Relaxed structures: TaMo3SSe7

One point defect at a time was put into TaMo3SSe7: Mo vacancy (site 2 of 3); S interstitial. The perfect cell has 36 atoms. Its lattice was held, and the atoms relaxed.

TaMo3SSe7 (P3m1), relaxed in r2SCAN+D3(BJ) (VASP):
{"group": "P3m1", "cell": {"a": 3.325, "c": 25.702}, "sites": [["Mo", "1a", 0, 0, 0.378], ["Mo", "1b", "1/3", "2/3", 0.1264], ["Mo", "1b", "1/3", "2/3", 0.6198], ["S", "1a", 0, 0, 0.5618], ["Se", "1a", 0, 0, 0.0623], ["Se", "1a", 0, 0, 0.1906], ["Se", "1a", 0, 0, 0.6845], ["Se", "1b", "1/3", "2/3", 0.3139], ["Se", "1b", "1/3", "2/3", 0.4422], ["Se", "1b", "1/3", "2/3", 0.8072], ["Se", "1b", "1/3", "2/3", 0.9397], ["Ta", "1a", 0, 0, 0.8735]]}

TaMo3SSe7 (P3m1), relaxed in rev-vdW-DF2 (VASP):
{"group": "P3m1", "cell": {"a": 3.324, "c": 25.71}, "sites": [["Mo", "1a", 0, 0, 0.6219], ["Mo", "1b", "1/3", "2/3", 0.3801], ["Mo", "1b", "1/3", "2/3", 0.8738], ["S", "1a", 0, 0, 0.4385], ["Se", "1a", 0, 0, 0.3146], ["Se", "1a", 0, 0, 0.8088], ["Se", "1a", 0, 0, 0.9387], ["Se", "1b", "1/3", "2/3", 0.0595], ["Se", "1b", "1/3", "2/3", 0.1937], ["Se", "1b", "1/3", "2/3", 0.557], ["Se", "1b", "1/3", "2/3", 0.6868], ["Ta", "1a", 0, 0, 0.1265]]}

A neutral Mo vacancy (site 2 of 3) in TaMo3SSe7 (P3m1), 36-atom cell, relaxed in r2SCAN+D3(BJ) (VASP):
{"group": "P31m", "cell": {"a": 5.759, "c": 25.702}, "sites": [["Mo", "1a", 0, 0, 0.3801], ["Mo", "2b", "1/3", "2/3", 0.3801], ["Mo", "2b", "1/3", "2/3", 0.8726], ["Mo", "3c", 0, 0.6663, 0.6235], ["S", "3c", 0, 0.6667, 0.438], ["Se", "1a", 0, 0, 0.0592], ["Se", "1a", 0, 0, 0.1916], ["Se", "1a", 0, 0, 0.5593], ["Se", "1a", 0, 0, 0.6875], ["Se", "2b", "1/3", "2/3", 0.0591], ["Se", "2b", "1/3", "2/3", 0.1919], ["Se", "2b", "1/3", "2/3", 0.5592], ["Se", "2b", "1/3", "2/3", 0.6877], ["Se", "3c", 0, 0.6546, 0.9373], ["Se", "3c", 0, 0.6608, 0.8097], ["Se", "3c", 0, 0.6667, 0.3153], ["Ta", "3c", 0, 0.6662, 0.1253]]}

A neutral Mo vacancy (site 2 of 3) in TaMo3SSe7 (P3m1), 36-atom cell, relaxed in rev-vdW-DF2 (VASP):
{"group": "P31m", "cell": {"a": 5.757, "c": 25.71}, "sites": [["Mo", "1a", 0, 0, 0.6199], ["Mo", "2b", "1/3", "2/3", 0.1265], ["Mo", "2b", "1/3", "2/3", 0.6199], ["Mo", "3c", 0, 0.3338, 0.3763], ["S", "3c", 0, 0.3333, 0.5614], ["Se", "1a", 0, 0, 0.3116], ["Se", "1a", 0, 0, 0.4412], ["Se", "1a", 0, 0, 0.8081], ["Se", "1a", 0, 0, 0.9421], ["Se", "2b", "1/3", "2/3", 0.3113], ["Se", "2b", "1/3", "2/3", 0.4413], ["Se", "2b", "1/3", "2/3", 0.8078], ["Se", "2b", "1/3", "2/3", 0.9424], ["Se", "3c", 0, 0.3333, 0.6854], ["Se", "3c", 0, 0.3343, 0.1904], ["Se", "3c", 0, 0.3366, 0.0619], ["Ta", "3c", 0, 0.3341, 0.8753]]}

A neutral S interstitial in TaMo3SSe7 (P3m1), 36-atom cell, relaxed in r2SCAN+D3(BJ) (VASP):
37
Lattice="4.9871 2.8793 0 4.9871 -2.8793 0 0 0 -25.7021" pbc="T T T"
Se 0.264 0.1 -24.515
Se 3.588 0.1 -24.515
Se 6.91 0.099 -24.472
Mo 3.63 -1.795 -22.866
Mo 1.93 1.01 -22.865
Mo 5.209 1.089 -22.865
Se 6.907 0.097 -21.318
Se 0.269 0.103 -21.187
Se 3.594 0.103 -21.187
Se 7.735 0.575 -18.926
Se 1.526 0.842 -17.108
Se 4.862 0.823 -17.108
S 8.172 0.827 -16.787
Mo 6.477 -0.152 -15.405
Mo 3.189 -0.082 -15.427
Mo 4.893 2.724 -15.427
Se 1.53 0.824 -13.772
Se 4.849 0.836 -13.772
Se 8.187 0.836 -13.796
S 3.306 -0.063 -11.005
S 6.632 -0.062 -11.007
S 4.968 2.817 -11.005
Mo 1.647 0.899 -9.531
Mo 4.972 0.899 -9.531
Mo 8.296 0.899 -9.53
Se 3.313 -0.059 -7.878
Se 6.637 -0.059 -7.878
Se 4.975 2.82 -7.878
Se 3.454 -1.897 -5.03
Se 1.791 0.982 -5.029
Se 5.115 0.982 -5.029
Ta 0.133 0.025 -3.338
Ta 3.458 0.025 -3.338
Ta 6.783 0.025 -3.34
Se 3.461 -1.893 -1.651
Se 1.8 0.989 -1.652
Se 5.126 0.987 -1.652

A neutral S interstitial in TaMo3SSe7 (P3m1), 36-atom cell, relaxed in rev-vdW-DF2 (VASP):
37
Lattice="4.9861 2.8787 0 4.9861 -2.8787 0 0 0 -25.7102" pbc="T T T"
Se 0.241 0.086 -24.56
Se 3.564 0.088 -24.56
Se 6.884 0.085 -24.501
Mo 3.616 -1.802 -22.887
Mo 1.907 0.983 -22.884
Mo 5.174 1.082 -22.884
Se 6.881 0.083 -21.337
Se 0.241 0.091 -21.18
Se 3.568 0.086 -21.18
Se 7.692 0.551 -18.968
Se 4.888 0.838 -17.125
Se 1.552 0.857 -17.125
S 8.199 0.844 -16.781
Mo 3.213 -0.061 -15.42
Mo 6.498 -0.139 -15.4
Mo 4.922 2.735 -15.42
Se 8.21 0.85 -13.772
Se 1.555 0.839 -13.743
Se 4.873 0.849 -13.743
S 3.32 -0.056 -11.014
S 6.645 -0.054 -11.016
S 4.98 2.825 -11.014
Mo 1.66 0.907 -9.528
Mo 4.985 0.907 -9.528
Mo 8.308 0.907 -9.527
Se 3.325 -0.051 -7.854
Se 6.649 -0.051 -7.854
Se 4.988 2.827 -7.854
Se 3.442 -1.903 -5.057
Se 1.78 0.975 -5.057
Se 5.103 0.976 -5.057
Ta 0.122 0.019 -3.343
Ta 3.446 0.018 -3.343
Ta 6.77 0.019 -3.346
Se 3.449 -1.899 -1.635
Se 1.789 0.982 -1.636
Se 5.114 0.98 -1.636
